Relaxed structures: In4Ga2P5As

A uniaxial stress strained In4Ga2P5As along [1-100]. Positive strain is tensile. Indices refer to the conventional cell of the ordered crystal (P3m1). The atoms and the rest of the lattice relaxed, so that the only stress is the imposed one.

In4Ga2P5As (P3m1), relaxed in HSE06 (VASP):
{"group": "P3m1", "cell": {"a": 4.094, "c": 20.151}, "sites": [["As", "1b", "1/3", "2/3", 0.2818], ["Ga", "1b", "1/3", "2/3", 0.1602], ["Ga", "1c", "2/3", "1/3", 0.8361], ["In", "1a", 0, 0, 0.5026], ["In", "1a", 0, 0, 0.9979], ["In", "1b", "1/3", "2/3", 0.6737], ["In", "1c", "2/3", "1/3", 0.3318], ["P", "1a", 0, 0, 0.1249], ["P", "1a", 0, 0, 0.629], ["P", "1b", "1/3", "2/3", 0.8007], ["P", "1c", "2/3", "1/3", 0.458], ["P", "1c", "2/3", "1/3", 0.9535]]}

In4Ga2P5As (P3m1), +1.5% uniaxial strain along [1-100], relaxed in HSE06 (VASP):
{"group": "Cm", "cell": {"a": 7.194, "b": 4.074, "c": 20.094, "beta": 90.34}, "sites": [["As", "2a", 0.1659, 0.5, 0.7179], ["Ga", "2a", 0.1664, 0.5, 0.8399], ["Ga", "2a", 0.3333, 0, 0.164], ["In", "2a", 0.0009, 0, 0.4977], ["In", "2a", 0.0011, 0, 0.0024], ["In", "2a", 0.1678, 0.5, 0.3266], ["In", "2a", 0.3345, 0, 0.6684], ["P", "2a", 0.1662, 0.5, 0.1992], ["P", "2a", 0.3325, 0, 0.5418], ["P", "2a", 0.3327, 0, 0.0463], ["P", "2a", 0.4993, 0.5, 0.8749], ["P", "2a", 0.4994, 0.5, 0.3709]]}

In4Ga2P5As (P3m1), +1.5% uniaxial strain along [1-100], relaxed in PBEsol (VASP):
{"group": "Cm", "cell": {"a": 7.166, "b": 4.056, "c": 20.009, "beta": 90.37}, "sites": [["As", "2a", 0.1657, 0.5, 0.7184], ["Ga", "2a", 0.1667, 0.5, 0.8405], ["Ga", "2a", 0.3334, 0, 0.1642], ["In", "2a", 0.001, 0, 0.4974], ["In", "2a", 0.0012, 0, 0.0024], ["In", "2a", 0.1678, 0.5, 0.3262], ["In", "2a", 0.3343, 0, 0.6683], ["P", "2a", 0.1661, 0.5, 0.1987], ["P", "2a", 0.3325, 0, 0.5417], ["P", "2a", 0.3327, 0, 0.0465], ["P", "2a", 0.4993, 0.5, 0.3706], ["P", "2a", 0.4994, 0.5, 0.8749]]}

In4Ga2P5As (P3m1), +1.5% uniaxial strain along [1-100], relaxed in r2SCAN (VASP):
{"group": "Cm", "cell": {"a": 7.191, "b": 4.072, "c": 20.086, "beta": 90.35}, "sites": [["As", "2a", 0.1658, 0.5, 0.7184], ["Ga", "2a", 0.1665, 0.5, 0.8401], ["Ga", "2a", 0.333, 0, 0.1638], ["In", "2a", 0.0011, 0, 0.0024], ["In", "2a", 0.0011, 0, 0.4976], ["In", "2a", 0.1679, 0.5, 0.3263], ["In", "2a", 0.3344, 0, 0.6686], ["P", "2a", 0.166, 0.5, 0.1988], ["P", "2a", 0.3326, 0, 0.0465], ["P", "2a", 0.3327, 0, 0.542], ["P", "2a", 0.4994, 0.5, 0.8749], ["P", "2a", 0.4995, 0.5, 0.3707]]}

In4Ga2P5As (P3m1), +3% uniaxial strain along [1-100], relaxed in HSE06 (VASP):
{"group": "Cm", "cell": {"a": 7.301, "b": 4.048, "c": 20.005, "beta": 90.68}, "sites": [["As", "2a", 0.1654, 0.5, 0.7173], ["Ga", "2a", 0.1662, 0.5, 0.8398], ["Ga", "2a", 0.3326, 0, 0.1642], ["In", "2a", 0.002, 0, 0.498], ["In", "2a", 0.0022, 0, 0.0026], ["In", "2a", 0.169, 0.5, 0.3271], ["In", "2a", 0.336, 0, 0.6685], ["P", "2a", 0.1653, 0.5, 0.1993], ["P", "2a", 0.3317, 0, 0.5415], ["P", "2a", 0.332, 0, 0.046], ["P", "2a", 0.4987, 0.5, 0.8748], ["P", "2a", 0.4988, 0.5, 0.3707]]}

In4Ga2P5As (P3m1), +3% uniaxial strain along [1-100], relaxed in PBEsol (VASP):
{"group": "Cm", "cell": {"a": 7.272, "b": 4.037, "c": 19.957, "beta": 90.71}, "sites": [["As", "2a", 0.1649, 0.5, 0.7182], ["Ga", "2a", 0.1665, 0.5, 0.8408], ["Ga", "2a", 0.3331, 0, 0.1643], ["In", "2a", 0.0019, 0, 0.4976], ["In", "2a", 0.0023, 0, 0.0027], ["In", "2a", 0.1689, 0.5, 0.3264], ["In", "2a", 0.3356, 0, 0.6684], ["P", "2a", 0.1656, 0.5, 0.1986], ["P", "2a", 0.3317, 0, 0.5415], ["P", "2a", 0.3321, 0, 0.0463], ["P", "2a", 0.4987, 0.5, 0.3704], ["P", "2a", 0.4988, 0.5, 0.8748]]}

In4Ga2P5As (P3m1), +3% uniaxial strain along [1-100], relaxed in r2SCAN (VASP):
{"group": "Cm", "cell": {"a": 7.298, "b": 4.054, "c": 20.028, "beta": 90.68}, "sites": [["As", "2a", 0.1647, 0.5, 0.7181], ["Ga", "2a", 0.1654, 0.5, 0.8402], ["Ga", "2a", 0.3336, 0, 0.164], ["In", "2a", 0.0018, 0, 0.4978], ["In", "2a", 0.0024, 0, 0.0027], ["In", "2a", 0.1692, 0.5, 0.3266], ["In", "2a", 0.335, 0, 0.6688], ["P", "2a", 0.1663, 0.5, 0.1987], ["P", "2a", 0.3318, 0, 0.5417], ["P", "2a", 0.3324, 0, 0.0462], ["P", "2a", 0.4984, 0.5, 0.8747], ["P", "2a", 0.4992, 0.5, 0.3705]]}

In4Ga2P5As (P3m1), +4.5% uniaxial strain along [1-100], relaxed in HSE06 (VASP):
{"group": "Cm", "cell": {"a": 7.407, "b": 4.038, "c": 19.973, "beta": 90.93}, "sites": [["As", "2a", 0.1645, 0.5, 0.7172], ["Ga", "2a", 0.1652, 0.5, 0.8399], ["Ga", "2a", 0.3323, 0, 0.1642], ["In", "2a", 0.0028, 0, 0.4982], ["In", "2a", 0.0032, 0, 0.0029], ["In", "2a", 0.1702, 0.5, 0.3272], ["In", "2a", 0.3366, 0, 0.6688], ["P", "2a", 0.1654, 0.5, 0.1991], ["P", "2a", 0.3313, 0, 0.5414], ["P", "2a", 0.3317, 0, 0.0458], ["P", "2a", 0.4981, 0.5, 0.8747], ["P", "2a", 0.4987, 0.5, 0.3705]]}

In4Ga2P5As (P3m1), +4.5% uniaxial strain along [1-100], relaxed in PBEsol (VASP):
{"group": "Cm", "cell": {"a": 7.378, "b": 4.02, "c": 19.898, "beta": 91.0}, "sites": [["As", "2a", 0.1644, 0.5, 0.7179], ["Ga", "2a", 0.1657, 0.5, 0.8408], ["Ga", "2a", 0.3326, 0, 0.1644], ["In", "2a", 0.0028, 0, 0.4978], ["In", "2a", 0.0034, 0, 0.003], ["In", "2a", 0.17, 0.5, 0.3267], ["In", "2a", 0.3368, 0, 0.6686], ["P", "2a", 0.165, 0.5, 0.1985], ["P", "2a", 0.331, 0, 0.5412], ["P", "2a", 0.3317, 0, 0.0461], ["P", "2a", 0.498, 0.5, 0.8747], ["P", "2a", 0.4984, 0.5, 0.3702]]}

In4Ga2P5As (P3m1), +4.5% uniaxial strain along [1-100], relaxed in r2SCAN (VASP):
{"group": "Cm", "cell": {"a": 7.404, "b": 4.038, "c": 19.969, "beta": 90.96}, "sites": [["As", "2a", 0.164, 0.5, 0.7177], ["Ga", "2a", 0.1644, 0.5, 0.8402], ["Ga", "2a", 0.3331, 0, 0.1641], ["In", "2a", 0.0027, 0, 0.4981], ["In", "2a", 0.0034, 0, 0.0029], ["In", "2a", 0.1705, 0.5, 0.3269], ["In", "2a", 0.336, 0, 0.669], ["P", "2a", 0.1661, 0.5, 0.1987], ["P", "2a", 0.3312, 0, 0.5415], ["P", "2a", 0.332, 0, 0.046], ["P", "2a", 0.4977, 0.5, 0.8746], ["P", "2a", 0.499, 0.5, 0.3704]]}

In4Ga2P5As (P3m1), +4.5% uniaxial strain along [1-100], other dimensions held, relaxed in HSE06 (VASP):
{"group": "Cm", "cell": {"a": 7.407, "b": 4.092, "c": 20.142, "beta": 90.0}, "sites": [["As", "2a", 0.1649, 0.5, 0.7171], ["Ga", "2a", 0.1653, 0.5, 0.8396], ["Ga", "2a", 0.3319, 0, 0.164], ["In", "2a", 0.0026, 0, 0.4982], ["In", "2a", 0.0032, 0, 0.0029], ["In", "2a", 0.1695, 0.5, 0.3273], ["In", "2a", 0.3367, 0, 0.6688], ["P", "2a", 0.1652, 0.5, 0.1993], ["P", "2a", 0.3316, 0, 0.5415], ["P", "2a", 0.3321, 0, 0.0459], ["P", "2a", 0.4985, 0.5, 0.8748], ["P", "2a", 0.4985, 0.5, 0.3707]]}

In4Ga2P5As (P3m1), +4.5% uniaxial strain along [1-100], other dimensions held, relaxed in PBEsol (VASP):
{"group": "Cm", "cell": {"a": 7.378, "b": 4.076, "c": 20.064, "beta": 90.0}, "sites": [["As", "2a", 0.1648, 0.5, 0.7176], ["Ga", "2a", 0.1659, 0.5, 0.8405], ["Ga", "2a", 0.3321, 0, 0.1643], ["In", "2a", 0.0026, 0, 0.4978], ["In", "2a", 0.0035, 0, 0.003], ["In", "2a", 0.1694, 0.5, 0.3268], ["In", "2a", 0.3369, 0, 0.6685], ["P", "2a", 0.1648, 0.5, 0.1988], ["P", "2a", 0.3312, 0, 0.5413], ["P", "2a", 0.3322, 0, 0.0461], ["P", "2a", 0.4981, 0.5, 0.3704], ["P", "2a", 0.4986, 0.5, 0.8748]]}

In4Ga2P5As (P3m1), +4.5% uniaxial strain along [1-100], other dimensions held, relaxed in r2SCAN (VASP):
{"group": "Cm", "cell": {"a": 7.404, "b": 4.091, "c": 20.139, "beta": 90.0}, "sites": [["As", "2a", 0.1643, 0.5, 0.7176], ["Ga", "2a", 0.1652, 0.5, 0.8399], ["Ga", "2a", 0.3326, 0, 0.1638], ["In", "2a", 0.0023, 0, 0.4981], ["In", "2a", 0.0035, 0, 0.0029], ["In", "2a", 0.1696, 0.5, 0.327], ["In", "2a", 0.3361, 0, 0.669], ["P", "2a", 0.1658, 0.5, 0.1989], ["P", "2a", 0.3311, 0, 0.5416], ["P", "2a", 0.3324, 0, 0.046], ["P", "2a", 0.4985, 0.5, 0.3705], ["P", "2a", 0.4986, 0.5, 0.8748]]}
